Tetragonal MnNiZn4Cd2 from first principles

This crystal was derived from MnNiZn6 (P4/mmm) by replacing 33.3% of the Zn by Cd in an ordered pattern.

How was it computed?
PBEsol: plane-wave DFT (Quantum ESPRESSO), gave the structure
PET-OMat-S: machine-learned potential, relaxed for itself
r2SCAN: meta-GGA DFT (VASP), at the PBEsol geometry

Computing times, on virtual CPUs of a shared Intel Xeon server
Method | k-points | One run
PBEsol (Quantum ESPRESSO) | 7×7×10 | 2.5 min on 16 CPUs
r2SCAN (VASP) | 7×7×10 | not given
PET-OMat-S | n/a | under 1 s on 1 CPU
PBEsol+DMFT (w2dynamics) | 10×6×6 | not given
One run is the wall time to compute the 8-atom cell from scratch, at fixed geometry with those k-points, plus any analysis of its bands, orbitals and charges, which differs between methods. DMFT's k-points and times are for primitive cells, which can have fewer atoms, and one run covers its bands and all the iterations of its loop.

The formation energy's elemental references include antiferromagnetic fcc Mn. The density of states is a broadened average over interpolated bands, and can be 20% or more from the value at the Fermi level itself. The spins were started parallel, and another order may lie lower.

What does the calculation predict?
Property | PBEsol | PET-OMat-S | r2SCAN
Formation energy (eV/atom) | 0.051 | 0.037 | n/a
Spin moment per atom (μB) | 0.39 | n/a | 0.44
Volume per atom (Å³) | 14.50 | 15.42 | n/a
Bulk modulus (GPa) | n/a | 68 | n/a
Density of states within 0.4 eV of E_F (states/eV per atom) | 0.41 | n/a | 0.34

It has no band gap in PBEsol. Dynamical mean-field theory (PBEsol+DMFT in w2dynamics; U = 6 eV and J = 0.76 eV on Mn d; U = 8.5 eV and J = 0.93 eV on Ni d) describes the paramagnet at 600 K. Such results depend on U and J. The paramagnet is a bad metal, in which d electrons of Mn scatter too strongly to form quasiparticles, so it has no mass enhancement. It has unscreened d moments of up to 2.9 μB.

What is known of its stability?
At 0 K, PET-OMat-S finds no imaginary vibration in a supercell of 64 atoms. In PBEsol it is unstable against its elements.

Where are the atoms?
The crystal is tetragonal (P4/mmm). Its primitive cell in extended XYZ format, in Å:
8
Lattice="5.4905 0 0 0 5.4905 0 0 0 3.8467" pbc="T T T"
Mn 0 0 0
Ni 2.745 2.745 0
Cd 0 2.745 0
Cd 2.745 0 0
Zn 1.404 1.404 1.923
Zn 4.086 4.086 1.923
Zn 4.086 1.404 1.923
Zn 1.404 4.086 1.923